Relaxed structures: La5PSe4

One point defect at a time was put into La5PSe4: La vacancy (next to 1 P and 5 Se); P interstitial. The perfect cell has 30 atoms. Its lattice was held, and the atoms relaxed.

La5PSe4 (I4/mmm), relaxed in r2SCAN+D3(BJ)-ATM:
{"group": "I4/mmm", "cell": {"a": 4.292, "c": 30.382}, "sites": [["La", "2a", 0, 0, 0], ["La", "4e", 0, 0, 0.2015], ["La", "4e", 0, 0, 0.4039], ["P", "2b", 0, 0, 0.5], ["Se", "4e", 0, 0, 0.1007], ["Se", "4e", 0, 0, 0.3018]]}

A neutral La vacancy (next to 1 P and 5 Se) in La5PSe4 (I4/mmm), 30-atom cell, relaxed in r2SCAN:
29
Lattice="4.3094 -4.3094 0 -4.3094 -8.6188 0 -2.1547 2.1547 -15.2523" pbc="T T T"
P 0 0 -15.09
La -4.313 -4.313 -12.308
La 0.004 -4.306 -12.308
Se -2.151 -6.461 -12.207
Se -2.158 -2.158 -12.207
Se 2.155 -2.155 -12.219
La 0 0 -12.248
Se -0.001 -8.62 -9.185
Se 0.001 -4.309 -9.185
La 2.155 -2.155 -9.151
La -2.161 -6.47 -9.13
La -2.149 -2.149 -9.13
Se 0 0 -9.135
La -0.014 -8.633 -6.11
Se -2.153 -6.463 -6.058
La 0.014 -4.295 -6.11
Se -2.156 -2.156 -6.058
Se 2.155 -2.155 -6.097
La 0 0 -6.051
Se 0.049 -8.57 -3.085
Se -0.049 -4.358 -3.085
Se 0 0 -3.078
La -2.219 -6.528 -2.963
La 2.219 -6.4 -2.963
La 0 0 -0.059
La -0.033 -8.652 -0.035
P -2.153 -6.462 -0.02
P 2.153 -6.466 -0.02
La 0.033 -4.277 -0.035

A neutral La vacancy (next to 1 P and 5 Se) in La5PSe4 (I4/mmm), 30-atom cell, relaxed in PBEsol:
29
Lattice="4.2485 -4.2485 0 -4.2485 -8.4971 0 -2.1243 2.1243 -15.0309" pbc="T T T"
P 0 0 -14.883
La -4.252 -4.252 -12.117
La 0.003 -4.245 -12.117
La 0 0 -12.06
Se -2.122 -6.37 -12.034
Se -2.127 -2.127 -12.034
Se 2.124 -2.124 -12.044
Se -0.002 -8.499 -9.051
Se 0.002 -4.247 -9.051
La -2.129 -6.378 -9.004
La -2.12 -2.12 -9.004
La 2.124 -2.124 -9.016
Se 0 0 -9.002
La -0.012 -8.509 -6.021
Se -2.123 -6.371 -5.975
La 0.012 -4.236 -6.021
Se -2.126 -2.126 -5.975
Se 2.124 -2.124 -5.987
La 0 0 -5.966
Se 0.032 -8.465 -3.039
Se -0.032 -4.281 -3.039
Se 0 0 -3.032
La -2.179 -6.427 -2.932
La 2.179 -6.318 -2.932
La 0 0 -0.055
La -0.027 -8.524 -0.033
P -2.121 -6.37 -0.019
P 2.121 -6.376 -0.019
La 0.027 -4.222 -0.033

A neutral La vacancy (next to 1 P and 5 Se) in La5PSe4 (I4/mmm), 30-atom cell, relaxed in r2SCAN+D3(BJ)-ATM:
29
Lattice="4.2921 -4.2921 0 -4.2921 -8.5843 0 -2.1461 2.1461 -15.1912" pbc="T T T"
P 0 0 -15.038
La -4.296 -4.296 -12.256
La 0.004 -4.288 -12.256
Se -2.143 -6.435 -12.158
Se -2.149 -2.149 -12.158
Se 2.146 -2.146 -12.169
La 0 0 -12.199
Se -0.001 -8.585 -9.15
La -2.152 -6.444 -9.094
Se 0.001 -4.291 -9.15
La -2.14 -2.14 -9.094
La 2.146 -2.146 -9.11
Se 0 0 -9.1
La -0.015 -8.599 -6.086
La 0.015 -4.277 -6.086
Se 2.146 -2.146 -6.059
Se -2.144 -6.436 -6.035
Se -2.148 -2.148 -6.035
La 0 0 -6.027
Se 0.041 -8.544 -3.074
Se -0.041 -4.333 -3.074
Se 0 0 -3.065
La -2.208 -6.5 -2.954
La 2.208 -6.376 -2.954
La 0 0 -0.06
La -0.032 -8.617 -0.035
P -2.143 -6.435 -0.02
P 2.143 -6.441 -0.02
La 0.032 -4.26 -0.035

A neutral P interstitial in La5PSe4 (I4/mmm), 30-atom cell, relaxed in r2SCAN:
{"group": "F222", "cell": {"a": 6.094, "b": 18.283, "c": 30.505}, "sites": [["La", "4d", 0.25, 0.25, 0.75], ["La", "8h", 0.25, 0.25, 0.1549], ["La", "8h", 0.25, 0.25, 0.5497], ["La", "8i", 0.25, 0.0834, 0.25], ["La", "16k", 0.2442, 0.0848, 0.0512], ["La", "16k", 0.2477, 0.0833, 0.6557], ["P", "4a", 0, 0, 0], ["P", "4c", 0.25, 0.25, 0.25], ["P", "8i", 0.25, 0.0836, 0.75], ["Se", "8h", 0.25, 0.25, 0.0512], ["Se", "8h", 0.25, 0.25, 0.6502], ["Se", "16k", 0.2227, 0.0915, 0.558], ["Se", "16k", 0.2465, 0.0834, 0.1506]]}

A neutral P interstitial in La5PSe4 (I4/mmm), 30-atom cell, relaxed in PBEsol:
{"group": "F222", "cell": {"a": 6.008, "b": 18.025, "c": 30.062}, "sites": [["La", "4d", 0.25, 0.25, 0.75], ["La", "8h", 0.25, 0.25, 0.1543], ["La", "8h", 0.25, 0.25, 0.5497], ["La", "8i", 0.25, 0.0834, 0.25], ["La", "16k", 0.2485, 0.0852, 0.0514], ["La", "16k", 0.2491, 0.0832, 0.6549], ["P", "4a", 0, 0, 0], ["P", "4c", 0.25, 0.25, 0.25], ["P", "8i", 0.25, 0.0836, 0.75], ["Se", "8h", 0.25, 0.25, 0.0512], ["Se", "8h", 0.25, 0.25, 0.6501], ["Se", "16k", 0.2288, 0.0905, 0.557], ["Se", "16k", 0.2482, 0.0834, 0.1507]]}

A neutral P interstitial in La5PSe4 (I4/mmm), 30-atom cell, relaxed in r2SCAN+D3(BJ)-ATM:
{"group": "F222", "cell": {"a": 6.07, "b": 18.21, "c": 30.382}, "sites": [["La", "4c", 0.25, 0.25, 0.25], ["La", "8h", 0.25, 0.25, 0.0496], ["La", "8h", 0.25, 0.25, 0.6547], ["La", "8i", 0.25, 0.0834, 0.75], ["La", "16k", 0.2449, 0.0849, 0.5512], ["La", "16k", 0.2479, 0.0833, 0.1556], ["P", "4b", 0, 0, 0.5], ["P", "4d", 0.25, 0.25, 0.75], ["P", "8i", 0.25, 0.0836, 0.25], ["Se", "8h", 0.25, 0.25, 0.1501], ["Se", "8h", 0.25, 0.25, 0.5513], ["Se", "16k", 0.2237, 0.0913, 0.0578], ["Se", "16k", 0.2468, 0.0834, 0.6505]]}
